Monoclinic Pt2AuAg8 from first principles

The starting structure is a calculated one from the Alexandria database (agm005951679).

How was it computed?
Our DFT code relaxed the cell in r2SCAN, with our DFT code's soft PAW datasets, plane waves to 500 eV, Gaussian smearing of 0.1 eV. That geometry also served for the hybrid HSE06 (our DFT code). A copy was also relaxed with PBEsol (our DFT code) and the machine-learned potential PET-OMat-S.

Computing times, on virtual CPUs of a shared Intel Xeon server
Method | k-points | One run
r2SCAN (our DFT code) | 8×6×8 | 3.2 min on 2 CPUs
r2SCAN (VASP) | 8×6×8 | not given
PBEsol (our DFT code) | 8×6×8 | 2.2 min on 2 CPUs
v2-sregTM (VASP) | 8×6×8 | not given
r2SCAN+rVV10 (our DFT code) | 8×6×8 | 2.4 min on 4 CPUs
HSE06 (our DFT code) | 8×6×8 | 5.1 min on 16 CPUs
PET-OMat-S | n/a | under 1 s on 1 CPU
One run is the wall time to compute the 11-atom cell from scratch, at fixed geometry with those k-points, plus any analysis of its bands, orbitals and charges, which differs between methods.

HSE06 tends to make a metal's bands too wide and its moments too large, so a GGA is often nearer to measurement. The density of states is a broadened average over interpolated bands, and can be 20% or more from the value at the Fermi level itself.

Where are the atoms?
Monoclinic, C2/m (No. 12), with a = 14.691 Å, b = 4.087 Å, c = 6.368 Å, β = 104.4°
Ag 4i (0.0926, 0, 0.458), 4i (0.8161, 0, 0.089), 4i (0.6373, 0, 0.187), 4i (0.4519, 0, 0.272)
Pt 4i (0.2716, 0, 0.369)
Au 2a (0, 0, 0)

What is known of its stability?
At 0 K, PBEsol finds no imaginary vibration at the zone centre.

What does the calculation predict?
Property | r2SCAN | HSE06 | PBEsol | PET-OMat-S
Formation energy (eV/atom) | −0.030 | n/a | −0.006 | −0.025
Volume per atom (Å³) | 16.83 | n/a | 16.28 | 17.26
Bulk modulus (GPa) | n/a | n/a | 147 | 111
Density of states within 0.4 eV of E_F (states/eV per atom) | 0.31 | 0.26 | 0.33 | n/a
Shear modulus (GPa) | n/a | n/a | 41 | 31
Debye temperature from elasticity (K) | n/a | n/a | 232 | 204
Highest phonon at Γ (cm⁻¹) | n/a | n/a | 173 | 156

It has no band gap in r2SCAN. It has none in HSE06 either.